Relaxed structures: TiMo3CN

Films of TiMo3CN with (010) faces were cut to different thicknesses. Each has the bulk's composition, and bare surfaces. Indices refer to the conventional cell of the ordered crystal (Imm2). On the tetragonal axes of the simpler crystal in which Ti and Mo aren't told apart, (010) is of the type {100}. The in-plane lattice was held at the bulk's, and all atoms relaxed.

TiMo3CN (Imm2), relaxed in PBEsol (Quantum ESPRESSO):
{"group": "Imm2", "cell": {"a": 4.228, "b": 4.246, "c": 8.002}, "sites": [["C", "2a", 0, 0, 0.4998], ["Mo", "2a", 0, 0, 0.2471], ["Mo", "2a", 0, 0, 0.756], ["Mo", "2b", 0, 0.5, 0.4914], ["N", "2b", 0, 0.5, 0.7518], ["Ti", "2b", 0, 0.5, 0.0038]]}

The (010) surface of TiMo3CN (Imm2), 4.2 Å film, relaxed in PBEsol (Quantum ESPRESSO):
12
Lattice="4.2279 0 0 0 8.0019 0 0 0 15.1226" pbc="T T F"
C 2.114 0.131 6.143
N 0 5.907 6.384
Ti 0 7.987 6.448
Mo 2.114 6.076 6.536
Mo 2.114 2.115 6.696
Mo 0 3.791 6.787
Mo 2.114 7.792 8.336
Mo 0 6.116 8.426
Mo 0 2.076 8.586
N 2.114 1.906 8.739
Ti 2.114 3.986 8.675
C 0 4.132 8.979

The (010) surface of TiMo3CN (Imm2), 6.4 Å film, relaxed in PBEsol (Quantum ESPRESSO):
18
Lattice="4.2279 0 0 0 8.0019 0 0 0 17.2451" pbc="T T F"
C 2.114 0.091 6.347
N 0 5.927 6.412
Mo 2.114 2.142 6.634
Mo 0 3.827 6.644
Mo 2.114 6.06 6.598
Ti 0 7.958 6.558
Mo 0 1.838 8.623
N 2.114 2.011 8.623
C 0 3.981 8.623
Ti 2.114 4.164 8.623
Mo 0 6.051 8.623
Mo 2.114 7.964 8.623
Mo 2.114 2.142 10.611
Mo 0 3.827 10.601
Mo 2.114 6.06 10.647
Ti 0 7.958 10.687
N 0 5.927 10.833
C 2.114 0.091 10.898

The (010) surface of TiMo3CN (Imm2), 8.5 Å film, relaxed in PBEsol (Quantum ESPRESSO):
24
Lattice="4.2279 0 0 0 8.0019 0 0 0 19.3677" pbc="T T F"
C 2.114 0.104 6.291
N 0 5.927 6.386
Ti 0 7.979 6.504
Mo 2.114 6.078 6.588
Mo 2.114 2.129 6.663
Mo 0 3.84 6.679
Mo 0 6.092 8.571
Mo 2.114 7.921 8.595
Mo 0 1.885 8.652
N 2.114 2 8.665
C 0 3.984 8.672
Ti 2.114 4.074 8.672
Ti 0 0.073 10.695
Mo 2.114 5.886 10.716
N 0 6.001 10.703
C 2.114 7.985 10.696
Mo 2.114 2.091 10.796
Mo 0 3.92 10.773
Mo 0 6.13 12.705
Mo 2.114 7.841 12.689
Mo 0 2.078 12.779
Ti 2.114 3.978 12.863
N 2.114 1.926 12.982
C 0 4.105 13.077
